Orthorhombic Hf2Nb2CN from first principles

This crystal was modelled from Hf2Zr2CN (Cmmm; itself made from Hf2N by substitution) by replacing Zr by Nb.

Structure relaxed by r2SCAN in a DFT program. Relaxed separately: PBEsol.

Computing times, on virtual CPUs of a shared AMD EPYC server
Method | k-points | One run
r2SCAN | 8×8×12 | 85 s on 1 CPU
PBEsol | 8×8×12 | 61 s on 1 CPU
r2SCAN+SOC | 8×8×12 | 1.7 min on 2 CPUs
HSE06 | 7×7×10 | 53 s on 6 CPUs
PBEsol+DMFT (w2dynamics) | 12×8×8 | not given
One run is the wall time to compute the 6-atom cell from scratch, at fixed geometry with those k-points, plus any analysis of its bands, orbitals and charges, which differs between methods. DMFT's k-points and times are for primitive cells, which can have fewer atoms, and one run covers its bands and all the iterations of its loop.

The formation energy's elemental references include diamond-cubic C. The plasma energy is the unscreened one, from the bands' slopes on the Fermi surface, which was sampled on a fine grid of its own, and not on the k-mesh. It is not the plasmon's energy, which is shifted by transitions between bands. Among metals that have been measured, Drude fits to optical data mostly come within 10% of such values for simple and noble metals. They are up to about 40% lower for transition metals and their compounds, and lower still for strongly correlated ones. The mean over directions is a root mean square. Spin-orbit coupling can matter with Hf: in tests on metals with 5d elements, it lowered the plasma energy by 5% typically and 17% at most. The product ρλ of resistivity and mean free path follows from the Fermi surface alone, which was sampled on a fine grid of its own, and not on the k-mesh. It assumes one mean free path λ for all electrons, and gives neither ρ nor λ by itself. The smaller it is, the less resistivity a thin film's or wire's surfaces add. As a guide to real films it is rough: among metals that have been measured, fits to resistivity against thickness match it for some, and are larger for most, at times tenfold. The mean over directions is a harmonic one. Spin-orbit coupling can matter with Hf: in tests on W and Pt, it raised ρλ by 10 to 25%.

data_Hf2Nb2CN
_symmetry_space_group_name_H-M 'Cmmm'
_symmetry_Int_Tables_number 65
_cell_length_a 7.225
_cell_length_b 7.607
_cell_length_c 3.238
_cell_angle_alpha 90
_cell_angle_beta 90
_cell_angle_gamma 90
loop_
_atom_site_label
_atom_site_fract_x
_atom_site_fract_y
_atom_site_fract_z
C1 0 0 0
N1 0 0.5 0.5
Nb1 0.2961 0 0
Hf1 0 0.2095 0.5

Property | Method and value
Formation energy (eV/atom) | r2SCAN gives −0.894, PBEsol gives −0.868
Volume per atom (Å³) | r2SCAN gives 14.83, PBEsol gives 14.54
Drude plasma energy (mean over directions), in eV | r2SCAN gives 4.23, PBEsol gives 4.18
Resistivity times mean free path, ρλ (mean over directions), in 10⁻¹⁶ Ω m² | r2SCAN gives 13.9, PBEsol gives 13.8

It has no band gap in r2SCAN, and the states at the Fermi level are mainly Nb d and Hf d. It has none in HSE06 either. Dynamical mean-field theory (PBEsol+DMFT in w2dynamics; U = 3.1 eV and J = 0.48 eV on Nb d; a static U of 6 eV on N p) describes the paramagnet at 600 K. Such results depend on U and J, and some true Mott insulators stay metals. The paramagnet is a Fermi liquid. It has a mass enhancement of 1.1 and no large unscreened d moment.

At 0 K, PBEsol finds it unstable, with imaginary vibration at the zone centre (down to 40i cm⁻¹).